Tetragonal La2Pd3ZnSb4 from first principles

La2Pd3ZnSb4 was modelled from La2Ni3ZnSb4 (P-4m2) by replacing Ni by Pd.

Method
Structure relaxed by PBEsol in the program VASP. Relaxed separately: the machine-learned potential MACE-MPA-0 and r2SCAN (VASP).

Computing times, on virtual CPUs of a shared AMD EPYC server
Method | k-points | One run
PBEsol (VASP) | 7×7×3 | not given
r2SCAN (VASP) | 7×7×3 | not given
MACE-MPA-0 | n/a | under 1 s on 1 CPU
PBEsol+DMFT (w2dynamics) | 8×8×4 | 20 min on 8 CPUs
One run is the wall time to compute the 10-atom cell from scratch, at fixed geometry with those k-points, plus any analysis of its bands, orbitals and charges, which differs between methods. DMFT's k-points and times are for primitive cells, which can have fewer atoms, and one run covers its bands and all the iterations of its loop.

A machine-learned potential finds that this structure, once disturbed, distorts and gains at least 14 meV per atom. The density of states is a broadened average over interpolated bands, and can be 20% or more from the value at the Fermi level itself.

Properties
Formation energy (eV/atom): PBEsol gives −0.797, MACE-MPA-0 gives −0.793, r2SCAN gives −0.854
Volume per atom (Å³): PBEsol gives 22.48, MACE-MPA-0 gives 23.45, r2SCAN gives 23.17
Density of states at E_F (states/eV per atom): PBEsol gives 0.36, r2SCAN gives 0.34

It has no band gap in PBEsol. Dynamical mean-field theory (PBEsol+DMFT in w2dynamics; U = 5.1 eV and J = 0.7 eV on Pd d; a static U of 2 eV on Sb p; no 4f states) describes the paramagnet at 600 K. Such results depend on U and J, and some true Mott insulators stay metals. The paramagnet is a Fermi liquid. It has a mass enhancement of 1.0 and no large unscreened d moment.

Stability
At 0 K, MACE-MPA-0 finds it unstable, with imaginary vibration at the zone centre (down to 52i cm⁻¹).

Structure
The crystal is tetragonal (P-4m2). Its primitive cell in extended XYZ format, in Å:
10
Lattice="3.2393 0 3.2393 3.2393 0 -3.2393 0 10.713 0" pbc="T T T"
Pd 0 0 0
Pd 1.62 6.736 -1.62
Pd 1.62 3.978 1.62
Zn 3.239 0 0
Sb 3.239 5.357 0
Sb 0 5.357 0
Sb 1.62 9.302 -1.62
Sb 1.62 1.411 1.62
La 1.62 2.63 -1.62
La 1.62 8.083 1.62